Crystal record: VCuAl (P4/nmm)

The starting structure is a calculated one from the Alexandria database (agm003599546).

Method
r2SCAN: meta-GGA DFT (our DFT code), gave the structure
PBEsol: plane-wave DFT (our DFT code), relaxed for itself

Computing times, on virtual CPUs of a shared AMD EPYC server
Method | k-points | One run
r2SCAN (our DFT code) | 11×11×4 | 32 s on 1 CPU
PBEsol (our DFT code) | 11×11×4 | 28 s on 1 CPU
r2SCAN-L (VASP) | 11×11×4 | not given
r2SCAN+SOC (our DFT code) | 11×11×4 | 89 s on 1 CPU
HSE06 (our DFT code) | 9×9×3 | 48 s on 2 CPUs
HISS (our DFT code) | 9×9×3 | 53 s on 2 CPUs
One run is the wall time to compute the 6-atom cell from scratch, at fixed geometry with those k-points, plus any analysis of its bands, orbitals and charges, which differs between methods.

The plasma energy is the unscreened one, from the bands' slopes on the Fermi surface, which was sampled on a fine grid of its own, and not on the k-mesh. It is not the plasmon's energy, which is shifted by transitions between bands. Among metals that have been measured, Drude fits to optical data mostly come within 10% of such values for simple and noble metals. They are up to about 40% lower for transition metals and their compounds, and lower still for strongly correlated ones. The mean over directions is a root mean square, and can be far from the value in any one direction: here the values in the basal plane and along c differ by a factor of up to 2.7. The product ρλ of resistivity and mean free path follows from the Fermi surface alone, which was sampled on a fine grid of its own, and not on the k-mesh. It assumes one mean free path λ for all electrons, and gives neither ρ nor λ by itself. The smaller it is, the less resistivity a thin film's or wire's surfaces add. As a guide to real films it is rough: among metals that have been measured, fits to resistivity against thickness match it for some, and are larger for most, at times tenfold. The mean over directions is a harmonic one, and can be far from the value in any one direction: here the values in the basal plane and along c differ by a factor of up to 7.1.

Structure
The crystal is tetragonal, P4/nmm (No. 129, origin choice 1), with a = 3.065 Å, c = 8.442 Å. Its sites are Al 2c (0, 1/2, 0.260); V 2c (1/2, 0, 0.065); Cu 2c (1/2, 0, 0.417).

Properties
Formation energy (eV/atom): r2SCAN gives −0.220, PBEsol gives −0.199
Volume per atom (Å³): r2SCAN gives 13.22, PBEsol gives 13.07
Drude plasma energy (mean over directions), in eV: r2SCAN gives 4.63, PBEsol gives 4.49
Resistivity times mean free path, ρλ (mean over directions), in 10⁻¹⁶ Ω m²: r2SCAN gives 11.5, PBEsol gives 11.2

It has no band gap in r2SCAN, and the states at the Fermi level are mainly V d. It has none in HSE06 or HISS either.

Stability
At 0 K, PBEsol finds an imaginary vibration in a supercell of 192 atoms, which may only come from too few k-points, though PBEsol in the program VASP finds no imaginary vibration at the zone centre.